Monoclinic PbZn3Se2STe from first principles

This crystal was built from CdHg3Se3Te (R3m; itself made from HgSe by substitution) by replacing 33.3% of the Se by S in an ordered pattern, then replacing Hg by Zn, then replacing Cd by Pb.

How was it computed?
The geometry is from HSE06 (our DFT code, 420 eV cutoff) under symmetry constraints. Values from r2SCAN (our DFT code) follow a separate relaxation.

Computing times, on virtual CPUs of a shared AMD EPYC server
Method | k-points | One run
HSE06 (our DFT code) | 3×3×3 | 93 s on 1 CPU
r2SCAN (our DFT code) | 5×5×5 | 1.9 min on 1 CPU
SCAN (VASP) | 5×5×5 | not given
mTASK (VASP) | 5×5×5 | not given
TPSSh (VASP) | 3×3×3 | not given
One run is the wall time to compute the 8-atom cell from scratch, at fixed geometry with those k-points, plus any analysis of its bands, orbitals and charges, which differs between methods. Semilocal runs correct the energies, forces and stresses of HSE06 (our DFT code) for a coarse k-mesh, and a single run's time leaves them out.

Spin-orbit coupling is left out of the properties listed below, though the crystal holds Pb and Te. The formation energy's elemental references include the S8 molecule. The HSE06 k-mesh is coarse, which can put its gap about 0.05 eV off.

Where are the atoms?
The crystal is monoclinic (Cm). Its primitive cell in JSON:
{"lattice_angstrom": [[4.2808, 2.5726, 3.163], [-4.2808, 2.5726, 3.163], [0.0, -5.1602, 3.1745]], "species": ["S", "Se", "Se", "Pb", "Te", "Zn", "Zn", "Zn"], "fractional": [[0.2636, 0.2636, 0.6895], [0.2496, 0.6897, 0.2586], [0.6897, 0.2496, 0.2586], [0.074, 0.074, 0.0571], [0.7536, 0.7536, 0.7567], [0.4884, 0.4884, 0.9837], [0.9974, 0.4836, 0.4979], [0.4836, 0.9974, 0.4979]]}

What is known of its stability?
At 0 K, HSE06 finds no imaginary vibration at the zone centre.

What does the calculation predict?
Band gap (eV): HSE06 gives 1.85, r2SCAN gives 1.45
Formation energy (eV/atom): HSE06 gives −0.639, r2SCAN gives −0.638
Volume per atom (Å³): HSE06 gives 26.21, r2SCAN gives 25.83

In HSE06 the gap is indirect. PBEsol+D3 in the program GPAW disagrees on the band gap, giving 0.95 eV. mTASK in the program VASP disagrees on the band gap, giving 2.33 eV.